Relaxed structures from a DFT study of Cl on O's site in MgO (Fm-3m)

They can include metastable forms and reference structures, such as a clean host or a free molecule. Learned potentials proposed many of the starting structures, and made any amorphous part.

A periodic cell (ClMg39O38, charge +1), relaxed in r2SCAN:
78
Lattice="-6.306 4.204 6.306 -6.306 -6.306 4.204 6.306 4.204 6.306" pbc="T T T"
O -2.103 -2.11 2.107
Mg -2.12 -0.021 2.105
O -0.004 -0.001 2.102
Mg -4.202 -4.206 3.991
O -4.203 -2.099 4.201
Mg -2.099 -2.101 4.207
Mg -4.203 0.022 4.179
O -2.104 0.007 4.203
Mg -0.001 0.004 4.199
O -4.203 2.106 4.205
Mg -2.12 2.108 4.226
O -0.004 2.106 4.206
Mg 2.102 2.108 4.414
Mg -6.52 -4.201 6.305
Cl -4.203 -4.201 6.304
O -6.31 -2.096 6.302
O -2.096 -2.097 6.303
Mg -4.203 -1.888 6.3
Mg -6.325 0.022 6.298
Mg -2.081 0.021 6.298
O 0.004 0.013 6.298
O -4.203 0.057 6.297
O -6.302 2.111 6.315
Mg -4.203 2.1 6.29
O -2.103 2.111 6.315
Mg -0.019 2.111 6.324
O 0.005 4.206 6.309
O 4.202 4.206 6.309
O 2.103 2.111 6.359
O -8.41 -2.1 8.402
Mg -6.307 -2.104 8.405
O -4.202 -2.098 8.407
Mg -2.099 -2.104 8.405
Mg -8.386 -0.005 8.387
O -6.302 -0.004 8.396
Mg -4.203 0.007 8.42
O -2.104 -0.004 8.396
Mg -0.019 -0.004 8.388
Mg -6.325 2.086 8.413
O -4.203 2.051 8.414
Mg -2.08 2.086 8.413
O 0.004 2.094 8.413
Mg 2.104 2.118 8.402
Mg -4.203 3.994 8.409
O -2.096 4.203 8.408
Mg 0.02 4.183 8.411
O 2.103 4.204 8.409
O -10.509 -2.101 10.507
Mg -8.405 -2.096 10.51
Mg -4.203 -2.076 10.528
Mg -0.001 -2.096 10.511
O -8.402 0.001 10.505
Mg -6.286 -0.002 10.485
O -4.203 0 10.506
Mg -2.12 -0.001 10.485
O -0.004 0.001 10.506
O -6.301 2.1 10.508
Mg -4.203 2.085 10.532
O -2.105 2.1 10.508
Mg -0.001 2.103 10.512
O -4.203 4.206 10.51
Mg -2.099 4.208 10.504
O 0.005 4.21 10.509
O -2.096 6.31 10.512
Mg 0.019 6.312 10.532
Mg -8.191 0.002 12.61
O -6.246 0.002 12.61
Mg -4.203 0.002 12.611
O -2.159 0.003 12.611
Mg -6.286 2.128 12.607
O -4.203 2.107 12.608
Mg -2.12 2.128 12.606
Mg -4.203 4.192 12.615
O -2.104 4.217 12.604
Mg -2.08 6.315 12.63
O -6.301 2.104 14.708
Mg -4.203 2.08 14.692
O -4.203 4.199 14.659

A periodic cell (ClMg80O79, charge +1), relaxed in r2SCAN:
160
Lattice="-4.204 8.408 8.408 -8.408 8.408 -4.204 -4.204 -8.408 8.408" pbc="T T T"
O -6.306 6.246 -2.102
Mg -8.432 6.278 -2.103
O -8.414 8.402 -2.102
O -4.211 2.102 -0.004
Mg -2.129 2.102 -0.026
Mg -8.409 4.201 -0.005
O -6.308 4.196 0.004
Mg -4.209 4.201 0.001
O -8.405 6.304 -0.003
Mg -6.307 6.277 0.024
Mg -8.41 8.404 0.003
O -10.507 2.102 2.046
Mg -6.307 0.001 2.105
O -4.212 -0.005 2.103
Mg -2.13 -0.024 2.1
Mg -8.382 2.102 2.075
O -6.301 2.102 2.1
Mg -4.216 2.102 2.098
O -2.158 2.102 2.099
Mg -10.509 4.229 2.074
O -8.411 4.202 2.099
Mg -6.307 4.203 2.105
O -4.212 4.209 2.103
O -10.507 6.312 2.095
Mg -8.408 6.306 2.102
O -6.309 6.3 2.109
Mg -10.509 8.409 2.099
O -8.405 8.41 2.104
Mg -6.308 8.383 2.129
O -10.515 10.51 2.104
Mg -8.434 10.51 2.129
Mg -10.509 12.612 2.099
Mg -10.509 2.102 3.986
Mg -6.304 -2.1 4.208
O -4.204 -2.102 4.204
Mg -2.103 -2.1 4.2
O -10.51 -0.006 4.199
Mg -8.405 -0.004 4.201
O -6.306 0.002 4.209
Mg -4.204 -0.003 4.204
O -2.102 0.003 4.199
O -8.403 2.102 4.199
Mg -6.281 2.102 4.183
O -4.204 2.102 4.204
Mg -2.127 2.102 4.225
O -10.51 4.21 4.199
Mg -8.406 4.208 4.201
O -6.306 4.201 4.209
Mg -4.204 4.207 4.204
O -2.102 4.202 4.199
O -12.609 6.308 4.206
Mg -10.509 6.335 4.179
O -8.411 6.308 4.207
Mg -6.305 6.304 4.208
O -4.204 6.306 4.204
Mg -12.607 8.411 4.203
O -10.508 8.416 4.2
Mg -8.407 8.411 4.209
O -6.306 8.403 4.212
O -12.606 10.51 4.207
Mg -10.512 10.51 4.207
O -8.412 10.51 4.211
Mg -12.607 12.609 4.203
O -10.508 12.605 4.2
O -12.609 14.712 4.206
Mg -6.303 -4.205 6.307
O -4.199 -4.207 6.306
Mg -8.384 -2.13 6.307
O -6.299 -2.108 6.309
Mg -4.2 -2.104 6.304
Mg -10.51 -0.22 6.306
O -8.403 -0.006 6.306
Mg -6.278 -0.025 6.308
O -4.196 -0.005 6.305
Mg -12.83 2.102 6.305
Cl -10.51 2.102 6.306
Mg -8.19 2.102 6.307
O -6.25 2.102 6.309
Mg -4.192 2.102 6.31
O -12.618 4.21 6.306
O -8.403 4.21 6.305
Mg -6.278 4.229 6.308
O -4.196 4.209 6.305
Mg -10.51 4.424 6.305
Mg -12.636 6.335 6.305
Mg -8.384 6.334 6.307
O -6.299 6.311 6.309
Mg -4.2 6.308 6.304
O -10.51 6.366 6.306
O -12.617 8.415 6.303
Mg -10.51 8.426 6.306
O -8.404 8.415 6.309
Mg -6.303 8.409 6.307
Mg -12.609 10.51 6.308
O -10.51 10.51 6.306
Mg -8.411 10.51 6.304
O -12.616 12.605 6.303
Mg -10.51 12.594 6.306
O -8.404 12.605 6.308
O -4.209 -6.306 8.403
O -6.309 -4.206 8.411
Mg -4.207 -4.2 8.406
O -8.412 -2.104 8.405
Mg -6.306 -2.102 8.408
O -10.51 -0.006 8.413
Mg -8.405 -0.004 8.41
O -6.304 0.002 8.405
O -12.617 2.102 8.413
O -8.404 2.102 8.413
Mg -6.279 2.102 8.434
Mg -12.614 4.208 8.411
O -10.51 4.21 8.414
Mg -8.405 4.208 8.41
O -6.304 4.202 8.405
O -12.61 6.308 8.405
Mg -10.511 6.334 8.432
O -8.412 6.308 8.405
Mg -6.306 6.306 8.408
Mg -12.613 8.411 8.403
O -10.512 8.415 8.412
Mg -8.413 8.411 8.409
O -6.309 8.41 8.411
Mg -4.207 8.404 8.406
O -12.608 10.51 8.401
Mg -10.508 10.51 8.404
Mg -10.512 2.102 8.627
Mg -6.334 -4.179 10.508
Mg -8.412 -2.1 10.511
O -6.313 -2.096 10.507
O -8.413 0.003 10.51
Mg -6.309 0.001 10.509
Mg -8.387 2.102 10.535
O -6.304 2.102 10.515
O -12.609 4.202 10.512
Mg -10.512 4.229 10.538
O -8.413 4.202 10.51
Mg -6.309 4.204 10.509
O -14.711 6.3 10.503
Mg -12.612 6.306 10.51
O -10.513 6.312 10.517
Mg -8.412 6.304 10.511
O -6.313 6.301 10.507
Mg -14.712 8.384 10.482
O -12.615 8.41 10.507
O -10.514 2.102 10.567
Mg -6.308 -2.104 12.608
Mg -8.408 -0.003 12.612
O -6.306 -0.004 12.604
Mg -10.514 2.102 12.625
O -8.408 2.102 12.612
Mg -6.302 2.102 12.6
Mg -12.611 4.201 12.617
O -10.51 4.208 12.62
Mg -8.408 4.207 12.612
O -6.307 4.209 12.604
Mg -14.713 6.278 12.588
O -12.615 6.304 12.615
O -8.403 0.002 14.714
O -10.512 2.102 14.71
Mg -8.429 2.102 14.689

A periodic cell (ClMg39O38, charge +1), relaxed in HSE06:
78
Lattice="-6.306 4.204 6.306 -6.306 -6.306 4.204 6.306 4.204 6.306" pbc="T T T"
O -2.103 -2.11 2.107
Mg -2.12 -0.021 2.105
O -0.004 -0.001 2.102
Mg -4.202 -4.206 3.991
O -4.203 -2.099 4.201
Mg -2.099 -2.101 4.207
Mg -4.203 0.022 4.179
O -2.104 0.007 4.203
Mg -0.001 0.004 4.199
O -4.203 2.106 4.205
Mg -2.12 2.108 4.226
O -0.004 2.106 4.206
Mg 2.102 2.108 4.414
Mg -6.52 -4.201 6.305
Cl -4.203 -4.201 6.304
O -6.31 -2.096 6.302
O -2.096 -2.097 6.303
Mg -4.203 -1.888 6.3
Mg -6.325 0.022 6.298
Mg -2.081 0.021 6.298
O 0.004 0.013 6.298
O -4.203 0.057 6.297
O -6.302 2.111 6.315
Mg -4.203 2.1 6.29
O -2.103 2.111 6.315
Mg -0.019 2.111 6.324
O 0.005 4.206 6.309
O 4.202 4.206 6.309
O 2.103 2.111 6.359
O -8.41 -2.1 8.402
Mg -6.307 -2.104 8.405
O -4.202 -2.098 8.407
Mg -2.099 -2.104 8.405
Mg -8.386 -0.005 8.387
O -6.302 -0.004 8.396
Mg -4.203 0.007 8.42
O -2.104 -0.004 8.396
Mg -0.019 -0.004 8.388
Mg -6.325 2.086 8.413
O -4.203 2.051 8.414
Mg -2.08 2.086 8.413
O 0.004 2.094 8.413
Mg 2.104 2.118 8.402
Mg -4.203 3.994 8.409
O -2.096 4.203 8.408
Mg 0.02 4.183 8.411
O 2.103 4.204 8.409
O -10.509 -2.101 10.507
Mg -8.405 -2.096 10.51
Mg -4.203 -2.076 10.528
Mg -0.001 -2.096 10.511
O -8.402 0.001 10.505
Mg -6.286 -0.002 10.485
O -4.203 0 10.506
Mg -2.12 -0.001 10.485
O -0.004 0.001 10.506
O -6.301 2.1 10.508
Mg -4.203 2.085 10.532
O -2.105 2.1 10.508
Mg -0.001 2.103 10.512
O -4.203 4.206 10.51
Mg -2.099 4.208 10.504
O 0.005 4.21 10.509
O -2.096 6.31 10.512
Mg 0.019 6.312 10.532
Mg -8.191 0.002 12.61
O -6.246 0.002 12.61
Mg -4.203 0.002 12.611
O -2.159 0.003 12.611
Mg -6.286 2.128 12.607
O -4.203 2.107 12.608
Mg -2.12 2.128 12.606
Mg -4.203 4.192 12.615
O -2.104 4.217 12.604
Mg -2.08 6.315 12.63
O -6.301 2.104 14.708
Mg -4.203 2.08 14.692
O -4.203 4.199 14.659

A periodic cell (ClMg39O38, net moment 1 μB), relaxed in HSE06:
78
Lattice="-6.306 4.204 6.306 -6.306 -6.306 4.204 6.306 4.204 6.306" pbc="T T T"
O -2.102 -2.108 2.106
Mg -2.119 -0.021 2.104
O -0.001 0.001 2.102
Mg -4.203 -4.206 3.979
O -4.203 -2.101 4.202
Mg -2.098 -2.102 4.205
Mg -4.203 0.022 4.179
O -2.105 0.006 4.202
Mg -0.001 0.004 4.199
O -4.202 2.108 4.206
Mg -2.118 2.108 4.226
O -0.001 2.107 4.203
Mg 2.103 2.108 4.426
Mg -6.532 -4.202 6.304
Cl -4.203 -4.203 6.305
O -6.307 -2.099 6.302
O -2.098 -2.099 6.302
Mg -4.203 -1.877 6.299
Mg -6.325 0.021 6.298
Mg -2.08 0.021 6.299
O 0.003 0.01 6.298
O -4.203 0.058 6.297
O -6.304 2.11 6.313
Mg -4.203 2.1 6.291
O -2.102 2.111 6.313
Mg -0.019 2.11 6.323
O 2.103 2.112 6.36
O -8.41 -2.099 8.403
Mg -6.308 -2.103 8.405
O -4.203 -2.099 8.404
Mg -2.099 -2.103 8.404
Mg -8.387 -0.003 8.388
O -6.304 -0.004 8.398
Mg -4.203 0.006 8.42
O -2.102 -0.004 8.398
Mg -0.019 -0.003 8.388
O -4.203 2.049 8.414
Mg -6.325 2.085 8.412
Mg -2.081 2.086 8.412
O 0.002 2.096 8.413
Mg 2.103 2.119 8.402
Mg -4.203 3.983 8.412
O -2.098 4.205 8.409
Mg 0.02 4.183 8.41
O 2.103 4.204 8.409
O -10.509 -2.1 10.511
Mg -8.404 -2.096 10.511
O -6.302 -2.1 10.512
Mg -4.203 -2.076 10.528
O -2.105 -2.1 10.512
Mg -0.002 -2.096 10.51
O -8.404 0 10.507
Mg -6.286 -0.001 10.485
O -4.202 -0.001 10.505
Mg -2.119 -0.001 10.485
O -0.002 0 10.507
O -6.301 2.101 10.509
Mg -4.203 2.085 10.532
O -2.104 2.101 10.509
Mg -0.001 2.103 10.512
O -4.203 4.208 10.509
Mg -2.099 4.208 10.505
O 0.004 4.21 10.508
O -2.097 6.311 10.51
Mg 0.019 6.312 10.532
Mg -8.18 0.002 12.61
O -6.244 0.003 12.611
Mg -4.203 0.003 12.611
O -2.162 0.002 12.611
Mg -6.287 2.127 12.607
O -4.203 2.108 12.608
Mg -2.119 2.127 12.607
Mg -4.203 4.193 12.615
O -2.102 4.214 12.605
Mg -2.081 6.314 12.629
O -6.301 2.104 14.709
Mg -4.203 2.082 14.694
O -4.203 4.2 14.657

A periodic cell (ClMg39O38, charge +1), relaxed in DD-RSH-CAM:
78
Lattice="-6.306 4.204 6.306 -6.306 -6.306 4.204 6.306 4.204 6.306" pbc="T T T"
O -2.103 -2.109 2.106
Mg -2.122 -0.023 2.104
O -0.007 -0.003 2.104
Mg -4.203 -4.208 3.978
O -4.202 -2.098 4.195
Mg -2.098 -2.102 4.204
Mg -4.203 0.024 4.176
O -2.105 0.006 4.202
Mg -0.002 0.005 4.2
O -4.202 2.106 4.206
Mg -2.122 2.108 4.228
O -0.006 2.108 4.207
Mg 2.103 2.111 4.427
Mg -6.535 -4.202 6.304
Cl -4.203 -4.203 6.305
O -6.313 -2.095 6.301
O -2.093 -2.094 6.3
Mg -4.203 -1.876 6.298
Mg -6.327 0.023 6.298
O -4.203 0.048 6.296
Mg -2.078 0.023 6.298
O 0.003 0.012 6.299
O -6.303 2.11 6.314
Mg -4.203 2.092 6.29
O -2.103 2.11 6.314
Mg -0.021 2.111 6.325
O -4.203 4.198 6.304
O 0.005 4.206 6.308
O 4.201 4.206 6.308
O 2.103 2.114 6.351
O -8.411 -2.099 8.403
Mg -6.308 -2.102 8.404
O -4.203 -2.092 8.408
Mg -2.099 -2.102 8.403
Mg -8.385 -0.004 8.386
O -6.303 -0.004 8.397
Mg -4.203 0.015 8.422
O -2.103 -0.003 8.397
Mg -0.021 -0.004 8.386
Mg -6.327 2.083 8.413
O -4.203 2.058 8.415
Mg -2.079 2.084 8.413
O 0.002 2.095 8.412
Mg 2.103 2.12 8.394
Mg -4.203 3.982 8.413
O -2.092 4.201 8.41
Mg 0.023 4.181 8.41
O 2.103 4.204 8.409
Mg -8.404 -2.098 10.511
Mg -4.203 -2.073 10.53
Mg -0.002 -2.098 10.511
O -8.398 -0.002 10.503
Mg -6.282 -0.001 10.483
O -4.202 0.001 10.505
Mg -2.122 -0.002 10.483
O -0.007 -0.001 10.503
O -6.301 2.1 10.509
Mg -4.203 2.083 10.536
O -2.104 2.1 10.509
Mg -0.001 2.102 10.511
O -4.203 4.205 10.517
Mg -2.099 4.209 10.507
O 0.005 4.21 10.508
O -2.092 6.312 10.514
Mg 0.023 6.312 10.534
Mg -8.177 0.002 12.61
O -6.251 0.003 12.611
Mg -4.203 0.003 12.611
O -2.155 0.002 12.611
Mg -6.283 2.13 12.607
O -4.203 2.108 12.61
Mg -2.123 2.129 12.607
Mg -4.203 4.192 12.623
O -2.103 4.215 12.605
Mg -2.079 6.314 12.631
O -6.301 2.104 14.708
Mg -4.203 2.078 14.692
O -4.203 4.198 14.666

A periodic cell (ClMg39O38, net moment 1 μB), relaxed in DD-RSH-CAM:
78
Lattice="-6.306 4.204 6.306 -6.306 -6.306 4.204 6.306 4.204 6.306" pbc="T T T"
O -2.102 -2.109 2.105
Mg -2.122 -0.024 2.104
O -0.007 -0.003 2.103
Mg -4.203 -4.208 3.981
Mg -6.307 -6.3 4.206
O -4.203 -2.098 4.195
Mg -2.099 -2.103 4.206
Mg -4.203 0.022 4.175
O -2.105 0.007 4.202
Mg 0 0.005 4.199
O -4.203 2.105 4.205
Mg -2.121 2.108 4.229
O -0.007 2.107 4.208
Mg 2.103 2.111 4.425
Mg -6.532 -4.202 6.304
Cl -4.203 -4.202 6.305
O -6.313 -2.094 6.302
O -2.093 -2.094 6.302
Mg -4.203 -1.878 6.298
Mg -6.329 0.022 6.297
Mg -2.077 0.022 6.297
O 0.003 0.012 6.3
O -4.203 0.05 6.296
O -6.303 2.109 6.314
Mg -4.203 2.093 6.288
O -2.103 2.109 6.314
Mg -0.022 2.112 6.324
O -4.203 4.198 6.303
O 2.103 2.112 6.353
O -8.411 -2.1 8.403
Mg -6.307 -2.103 8.403
O -4.203 -2.092 8.408
Mg -2.099 -2.103 8.403
Mg -8.383 -0.005 8.387
O -6.303 -0.002 8.397
Mg -4.203 0.013 8.423
O -2.103 -0.002 8.397
Mg -0.022 -0.005 8.387
Mg -6.328 2.084 8.414
O -4.203 2.056 8.415
Mg -2.077 2.084 8.414
O 0.003 2.095 8.411
Mg 2.103 2.121 8.395
Mg -4.203 3.984 8.413
O -2.093 4.201 8.409
Mg 0.022 4.18 8.41
O 2.103 4.204 8.407
Mg -8.405 -2.096 10.512
O -6.301 -2.099 10.512
Mg -4.203 -2.072 10.528
O -2.105 -2.099 10.513
O -8.399 -0.001 10.503
Mg -6.284 -0.001 10.482
O -4.203 0.001 10.506
Mg -2.122 -0.002 10.482
O -0.007 -0.001 10.503
O -6.301 2.1 10.509
Mg -4.203 2.084 10.536
O -2.105 2.1 10.509
Mg -0.001 2.101 10.512
O -4.203 4.205 10.517
Mg -2.099 4.21 10.505
O 0.005 4.211 10.508
O -2.093 6.311 10.514
Mg 0.021 6.312 10.535
Mg -8.18 0.002 12.61
O -6.25 0.002 12.611
Mg -4.203 0.002 12.61
O -2.156 0.002 12.611
Mg -6.284 2.131 12.607
O -4.203 2.107 12.61
Mg -2.121 2.131 12.607
Mg -4.203 4.19 12.622
O -2.103 4.216 12.606
Mg -2.077 6.316 12.63
O -6.301 2.104 14.709
Mg -4.203 2.077 14.693
O -4.203 4.198 14.665
